Relaxed structures: In2Au2Sn3

A uniaxial stress strained In2Au2Sn3 along [010]. Positive strain is tensile. Indices refer to the conventional cell of the ordered crystal (C2/m). On the tetragonal axes of the simpler crystal in which In and Sn aren't told apart, [010] is of the type <100>. The atoms and the rest of the lattice relaxed, so that the only stress is the imposed one.

In2Au2Sn3 (I4/mmm), +0.5% uniaxial strain along [010], relaxed in PBEsol:
{"group": "C2/m", "cell": {"a": 29.66, "b": 3.314, "c": 3.295, "beta": 96.37}, "sites": [["Au", "4i", 0.0657, 0, 0.0655], ["In", "4i", 0.1268, 0.5, 0.6266], ["Sn", "2d", 0, 0.5, 0.5], ["Sn", "4i", 0.2093, 0, 0.2095]]}

In2Au2Sn3 (I4/mmm), +1% uniaxial strain along [010], relaxed in PBEsol:
{"group": "C2/m", "cell": {"a": 29.56, "b": 3.331, "c": 3.292, "beta": 96.39}, "sites": [["Au", "4i", 0.0657, 0, 0.0655], ["In", "4i", 0.1269, 0.5, 0.6267], ["Sn", "2d", 0, 0.5, 0.5], ["Sn", "4i", 0.2094, 0, 0.2095]]}

In2Au2Sn3 (I4/mmm), +1.5% uniaxial strain along [010], relaxed in PBEsol:
{"group": "C2/m", "cell": {"a": 29.455, "b": 3.347, "c": 3.287, "beta": 96.39}, "sites": [["Au", "4i", 0.0658, 0, 0.0655], ["In", "4i", 0.127, 0.5, 0.6268], ["Sn", "2d", 0, 0.5, 0.5], ["Sn", "4i", 0.2095, 0, 0.2097]]}

In2Au2Sn3 (I4/mmm), +1.5% uniaxial strain along [010], other dimensions held, relaxed in PBEsol:
{"group": "C2/m", "cell": {"a": 29.756, "b": 3.347, "c": 3.298, "beta": 96.36}, "sites": [["Au", "4i", 0.0653, 0, 0.0656], ["In", "4i", 0.1263, 0.5, 0.6266], ["Sn", "2d", 0, 0.5, 0.5], ["Sn", "4i", 0.2094, 0, 0.2092]]}
